Relaxed structures: GaAlGe

The outermost plane of Al on both faces of a (110) film of GaAlGe was replaced by Mg, Cd or In. The film has 15 atoms in its cell. They relaxed, at the in-plane lattice that an earlier step gave it.

A (110) film of GaAlGe, about 11 Å thick (on the ordered crystal's own axes), relaxed in PBEsol (GPAW):
15
Lattice="6.2007 0 0 0 4.3845 0 0 0 21.7692" pbc="T T F"
Ga 2.896 2.192 6.32
Al 4.603 0 6.438
Ge 0.06 2.192 6.566
Ga 6.155 0 8.59
Ge 3.169 0 8.693
Al 1.599 2.192 8.748
Al 4.744 0 10.885
Ge 0.052 2.192 10.885
Ga 3.195 2.192 10.885
Al 1.599 2.192 13.021
Ge 3.169 0 13.076
Ga 6.155 0 13.179
Ge 0.06 2.192 15.203
Al 4.603 0 15.331
Ga 2.896 2.192 15.45

A (110) film of GaAlGe, about 11 Å thick (on the ordered crystal's own axes), with Mg for the outermost Al, relaxed in PBEsol (GPAW):
15
Lattice="6.2007 0 0 0 4.3845 0 0 0 21.8818" pbc="T T F"
Mg 4.588 0 6.216
Ga 2.763 2.192 6.468
Ge 0.142 2.192 6.751
Ga 6.11 0 8.504
Ge 3.174 0 8.699
Al 1.612 2.192 8.908
Al 4.834 0 10.941
Ge 0.035 2.192 10.941
Ga 3.305 2.192 10.941
Al 1.612 2.192 12.974
Ge 3.174 0 13.183
Ga 6.11 0 13.378
Ge 0.142 2.192 15.131
Ga 2.763 2.192 15.413
Mg 4.588 0 15.666

A (110) film of GaAlGe, about 11 Å thick (on the ordered crystal's own axes), with Cd for the outermost Al, relaxed in PBEsol (GPAW):
15
Lattice="6.2007 0 0 0 4.3845 0 0 0 21.8818" pbc="T T F"
Cd 4.422 0 6.337
Ga 2.722 2.192 6.256
Ge 0.101 2.192 6.704
Ga 6.179 0 8.495
Al 1.656 2.192 8.839
Ge 3.183 0 8.884
Al 4.958 0 10.941
Ge 0.147 2.192 10.941
Ga 3.324 2.192 10.941
Ge 3.183 0 12.998
Al 1.656 2.192 13.042
Ga 6.179 0 13.387
Ge 0.101 2.192 15.178
Cd 4.422 0 15.545
Ga 2.722 2.192 15.626

A (110) film of GaAlGe, about 11 Å thick (on the ordered crystal's own axes), with In for the outermost Al, relaxed in PBEsol (GPAW):
15
Lattice="6.2007 0 0 0 4.3845 0 0 0 21.8818" pbc="T T F"
In 4.458 0 6.121
Ga 2.708 2.192 6.283
Ge 0.107 2.192 6.698
Ga 6.12 0 8.505
Ge 3.242 0 8.8
Al 1.663 2.192 8.831
Al 4.909 0 10.941
Ge 0.168 2.192 10.941
Ga 3.283 2.192 10.941
Ge 3.242 0 13.081
Al 1.663 2.192 13.051
Ga 6.12 0 13.376
Ge 0.107 2.192 15.184
Ga 2.708 2.192 15.598
In 4.458 0 15.761
